Triclinic CsTaOBrF3 from first principles

This crystal was derived from CsTaOCl4 (C2) by replacing 25% of the Cl by Br in an ordered pattern, then replacing Cl by F.

rVV10: plane-wave DFT, gave the structure
HSE06+D3(BJ): hybrid DFT, relaxed for itself
RS-DDH+SOC: dielectric-dependent hybrid DFT, at the rVV10 geometry

Computing times, on virtual CPUs of a shared AMD EPYC server
Method | k-points | One run
rVV10 | 7×7×4 | 70 s on 1 CPU
r2SCAN+D3(BJ) | 7×7×4 | 60 s on 1 CPU
RS-DDH+SOC | 4×4×2 | 4.2 min on 2 CPUs
HSE06+D3(BJ) | 4×4×2 | 69 s on 1 CPU
One run is the wall time to compute the 7-atom cell from scratch, at fixed geometry with those k-points, plus any analysis of its bands, orbitals and charges, which differs between methods. One run of RS-DDH+SOC leaves out the run for its permittivity. Semilocal runs correct the energies, forces and stresses of HSE06+D3(BJ) for a coarse k-mesh, and a single run's time leaves them out.

An atom moved by 0.9 Å as the cell relaxed, so its bonds may not be those that it was built with. The formation energy's elemental references include the Br2 molecule. HSE06+D3(BJ): In tests on layered crystals, this functional made a layer's own lattice about 1% too small, and put the layers about 3% too close. RS-DDH is a range-separated dielectric-dependent hybrid on PBE, with a quarter of exact exchange within the Thomas-Fermi range and a share 1/ε∞ beyond it. By the cell's electronic permittivity in r2SCAN, 1/ε∞ is 36.1%. The HSE06+D3(BJ) k-mesh is coarse, which can put its gap about 0.05 eV off. The geometry comes from the rVV10 functional, which tends to make lattice constants too large, by up to about 3%.

The crystal is triclinic (P1). Its primitive cell in JSON:
{"lattice_angstrom": [[5.9437, -1.9644, -0.0963], [5.9516, 2.0046, -0.088], [-2.6835, 0.0134, 6.6301]], "species": ["O", "Br", "F", "F", "F", "Cs", "Ta"], "fractional": [[0.0132, 0.0033, 0.5132], [0.66, 0.6628, 0.3369], [0.3911, 0.4002, 0.6489], [0.6426, 0.6391, 0.7825], [0.3713, 0.3798, 0.2475], [0.9079, 0.9082, 0.9575], [0.5457, 0.4749, 0.5136]]}

Method | Band gap (eV) | Formation energy (eV/atom) | Volume per atom (Å³) | Bulk modulus (GPa)
rVV10 | 3.04 | −2.917 | 22.22 | 18
HSE06+D3(BJ) | 4.41 | −2.887 | 22.24 | 17
RS-DDH+SOC | 5.58 | n/a | n/a | n/a

In rVV10 the gap is nearly direct; the valence edge is mainly Br p; the conduction edge is mainly Ta d.

At 0 K, rVV10 finds no imaginary vibration at the zone centre, though the machine-learned potential SevenNet-l3i5+D3(BJ) finds a vibration that is very soft or unstable.